Trigonal SrSbFeMnO6 from first principles

This crystal was derived from SrBiFeMnO6 (R3) by replacing Bi by Sb.

How was it computed?
We optimised the atoms and lattice with plane-wave PBE in GPAW, keeping the symmetry. We then ran the hybrid HSEsol (VASP) and PBE+U (VASP; U = 3.9 eV on Mn d, U = 5.3 eV on Fe d) on the result.

Computing times, on virtual CPUs of a shared server
Method | k-points | One run
PBE (GPAW) | 6×6×6 | 2.4 min on 8 CPUs
PBE+U (VASP) | 6×6×6 | not given
TPSS (VASP) | 6×6×6 | not given
HSEsol (VASP) | 3×3×3 | not given
One run is the wall time to compute the 10-atom cell from scratch, at fixed geometry with those k-points, plus any analysis of its bands, orbitals and charges, which differs between methods.

The formation energy's elemental references include antiferromagnetic fcc Mn. Bulk SrSbFeMnO6 was computed with parallel spins. At its relaxed geometry under PBE, one antiparallel start ends within 15 meV per magnetic atom, so the true order is left open.

Where are the atoms?
The crystal is trigonal (R3). Its primitive cell in extended XYZ format, in Å:
10
Lattice="4.5205 1.6064 2.7824 4.5205 -3.2128 0 4.5205 1.6064 -2.7824" pbc="T T T"
O 7.742 -0.646 1.637
O 7.742 -1.094 -1.378
O 7.742 1.741 -0.259
O 5.604 1.11 1.267
O 5.604 -1.652 0.327
O 5.604 0.543 -1.595
Mn 0.068 0 0
Fe 6.73 0 0
Sr 3.47 0 0
Sb 10.724 0 0

What is known of its stability?
At 0 K, the machine-learned potential PET-OMat-S finds no imaginary vibration in a supercell of 80 atoms.

What does the calculation predict?
Property | PBE | HSEsol | PBE+U
Band gap (eV) | 0.12 | 1.93 | 0.50
Formation energy (eV/atom) | −1.693 | n/a | n/a
Spin moment per atom (μB) | 0.80 | 0.80 | 0.80
Volume per atom (Å³) | 12.12 | n/a | n/a

The PBE gap is so narrow that the bands may be crossed or inverted. In Quantum ESPRESSO, PBE gives a band gap of 0.24 eV. TPSS in the program VASP disagrees on the spin moment per atom, giving 0.40 μB.